SrCaAu2Zn (Imm2)

SrCaAu2Zn was modelled from SrCaPd2Zn (Imm2) by replacing Pd by Au.

Method
r2SCAN: meta-GGA DFT (our DFT code), gave the structure
HSE06: hybrid DFT (our DFT code), relaxed for itself
PBEsol: plane-wave DFT (our DFT code), relaxed for itself
PET-OMat-S: machine-learned potential, relaxed for itself

Computing times, on virtual CPUs of a shared AMD EPYC server
Method | k-points | One run
r2SCAN (our DFT code) | 10×10×10 | 2.4 min on 1 CPU
PBEsol (our DFT code) | 10×10×10 | 83 s on 1 CPU
r2SCAN+rVV10 (our DFT code) | 10×10×10 | 1.8 min on 1 CPU
MS-PBEl (VASP) | 10×10×10 | not given
HSE06 (our DFT code) | 8×8×8 | 75 s on 8 CPUs
PET-OMat-S | n/a | under 1 s on 1 CPU
One run is the wall time to compute the 5-atom cell from scratch, at fixed geometry with those k-points, plus any analysis of its bands, orbitals and charges, which differs between methods.

HSE06 tends to make a metal's bands too wide and its moments too large, so a GGA is often nearer to measurement. The density of states is a broadened average over interpolated bands, and can be 20% or more from the value at the Fermi level itself.

Structure
The crystal is orthorhombic (Imm2). Its primitive cell in JSON:
{"lattice_angstrom": [[-2.1298, 3.1792, 4.5263], [2.1298, -3.1792, 4.5263], [2.1298, 3.1792, -4.5263]], "species": ["Ca", "Zn", "Sr", "Au", "Au"], "fractional": [[0.6009, 0.6009, 0.0], [0.3071, 0.8071, 0.5], [0.0018, 0.0018, 0.0], [0.5592, 0.2991, 0.2601], [0.039, 0.2991, 0.7399]]}

Stability
At 0 K, r2SCAN finds no imaginary vibration at the zone centre.

Properties
Property | Method and value
Formation energy (eV/atom) | r2SCAN gives −0.657, HSE06 gives −0.593, PBEsol gives −0.600, PET-OMat-S gives −0.643
Volume per atom (Å³) | r2SCAN gives 24.52, HSE06 gives 25.17, PBEsol gives 23.76, PET-OMat-S gives 25.22
Bulk modulus (GPa) | PBEsol gives 58, PET-OMat-S gives 48
Density of states at E_F (states/eV per atom) | r2SCAN gives 0.42, HSE06 gives 0.37, PBEsol gives 0.46
Shear modulus (GPa) | PBEsol gives 20, PET-OMat-S gives 21
Debye temperature from elasticity (K) | PBEsol gives 180, PET-OMat-S gives 186

It has no band gap in r2SCAN. It has none in HSE06 either.